Relaxed structures: BeCdGe2As4

In BeCdGe2As4, one Cd atom in 5 was replaced by Al, In or Bi. All runs used one cell of 40 atoms, in which the atoms and the lattice relaxed.

Al substituting for Cd in BeCdGe2As4 (I-4), 1 in 5, relaxed in r2SCAN:
{"group": "I-4", "cell": {"a": 12.64, "c": 11.209}, "sites": [["Al", "2c", 0, 0.5, 0.25], ["As", "8g", 0.0388, 0.6465, 0.6161], ["As", "8g", 0.0447, 0.1604, 0.3844], ["As", "8g", 0.0581, 0.1388, 0.8871], ["As", "8g", 0.0585, 0.6482, 0.1225], ["As", "8g", 0.2379, 0.249, 0.6127], ["Be", "2a", 0, 0, 0], ["Be", "8g", 0.097, 0.3011, 0.497], ["Cd", "8g", 0.0975, 0.8021, 0.7517], ["Ge", "2b", 0, 0, 0.5], ["Ge", "2d", 0, 0.5, 0.75], ["Ge", "8g", 0.1022, 0.3015, 0.0007], ["Ge", "8g", 0.1024, 0.7987, 0.2533]]}

Al substituting for Cd in BeCdGe2As4 (I-4), 1 in 5, relaxed in PBEsol:
{"group": "I-4", "cell": {"a": 12.587, "c": 11.178}, "sites": [["Al", "2c", 0, 0.5, 0.25], ["As", "8g", 0.0381, 0.6476, 0.6159], ["As", "8g", 0.0458, 0.1611, 0.3846], ["As", "8g", 0.0568, 0.1382, 0.8874], ["As", "8g", 0.0593, 0.6481, 0.1218], ["As", "8g", 0.2371, 0.2503, 0.6126], ["Be", "2a", 0, 0, 0], ["Be", "8g", 0.0972, 0.3013, 0.4968], ["Cd", "8g", 0.0975, 0.802, 0.7515], ["Ge", "2b", 0, 0, 0.5], ["Ge", "2d", 0, 0.5, 0.75], ["Ge", "8g", 0.1022, 0.3015, 0.0008], ["Ge", "8g", 0.1025, 0.7991, 0.2533]]}

In substituting for Cd in BeCdGe2As4 (I-4), 1 in 5, relaxed in r2SCAN:
{"group": "I-4", "cell": {"a": 12.702, "c": 11.225}, "sites": [["As", "8g", 0.0389, 0.6458, 0.6158], ["As", "8g", 0.0455, 0.1603, 0.3848], ["As", "8g", 0.0556, 0.1388, 0.8856], ["As", "8g", 0.061, 0.6562, 0.1152], ["As", "8g", 0.2382, 0.2471, 0.6144], ["Be", "2a", 0, 0, 0], ["Be", "8g", 0.0981, 0.2992, 0.4996], ["Cd", "8g", 0.099, 0.8007, 0.7505], ["Ge", "2b", 0, 0, 0.5], ["Ge", "2d", 0, 0.5, 0.75], ["Ge", "8g", 0.1011, 0.8012, 0.2526], ["Ge", "8g", 0.1025, 0.3001, 0.9989], ["In", "2c", 0, 0.5, 0.25]]}

In substituting for Cd in BeCdGe2As4 (I-4), 1 in 5, relaxed in PBEsol:
{"group": "I-4", "cell": {"a": 12.644, "c": 11.194}, "sites": [["As", "8g", 0.0382, 0.6468, 0.6156], ["As", "8g", 0.0467, 0.1609, 0.385], ["As", "8g", 0.0544, 0.1382, 0.8858], ["As", "8g", 0.0618, 0.6558, 0.1146], ["As", "8g", 0.2375, 0.2483, 0.6143], ["Be", "2a", 0, 0, 0], ["Be", "8g", 0.0982, 0.2994, 0.4994], ["Cd", "8g", 0.099, 0.8006, 0.7505], ["Ge", "2b", 0, 0, 0.5], ["Ge", "2d", 0, 0.5, 0.75], ["Ge", "8g", 0.1011, 0.8014, 0.2527], ["Ge", "8g", 0.1025, 0.3, 0.999], ["In", "2c", 0, 0.5, 0.25]]}

Bi substituting for Cd in BeCdGe2As4 (I-4), 1 in 5, relaxed in r2SCAN:
{"group": "I-4", "cell": {"a": 12.777, "c": 11.242}, "sites": [["As", "8g", 0.0389, 0.6452, 0.616], ["As", "8g", 0.0463, 0.1603, 0.3856], ["As", "8g", 0.0528, 0.1385, 0.8835], ["As", "8g", 0.0642, 0.6676, 0.1042], ["As", "8g", 0.2377, 0.2455, 0.6158], ["Be", "2a", 0, 0, 0], ["Be", "8g", 0.0983, 0.2973, 0.5026], ["Bi", "2c", 0, 0.5, 0.25], ["Cd", "8g", 0.1011, 0.7993, 0.7495], ["Ge", "2b", 0, 0, 0.5], ["Ge", "2d", 0, 0.5, 0.75], ["Ge", "8g", 0.0996, 0.8039, 0.2522], ["Ge", "8g", 0.1035, 0.2982, 0.9963]]}

Bi substituting for Cd in BeCdGe2As4 (I-4), 1 in 5, relaxed in PBEsol:
{"group": "I-4", "cell": {"a": 12.713, "c": 11.209}, "sites": [["As", "8g", 0.0383, 0.6464, 0.6159], ["As", "8g", 0.0475, 0.1609, 0.3857], ["As", "8g", 0.0516, 0.1378, 0.8839], ["As", "8g", 0.065, 0.6676, 0.1037], ["As", "8g", 0.2365, 0.2472, 0.615], ["Be", "2a", 0, 0, 0], ["Be", "8g", 0.0977, 0.2977, 0.5018], ["Bi", "2c", 0, 0.5, 0.25], ["Cd", "8g", 0.1011, 0.7993, 0.7497], ["Ge", "2b", 0, 0, 0.5], ["Ge", "2d", 0, 0.5, 0.75], ["Ge", "8g", 0.1, 0.8042, 0.2528], ["Ge", "8g", 0.1039, 0.2981, 0.9962]]}
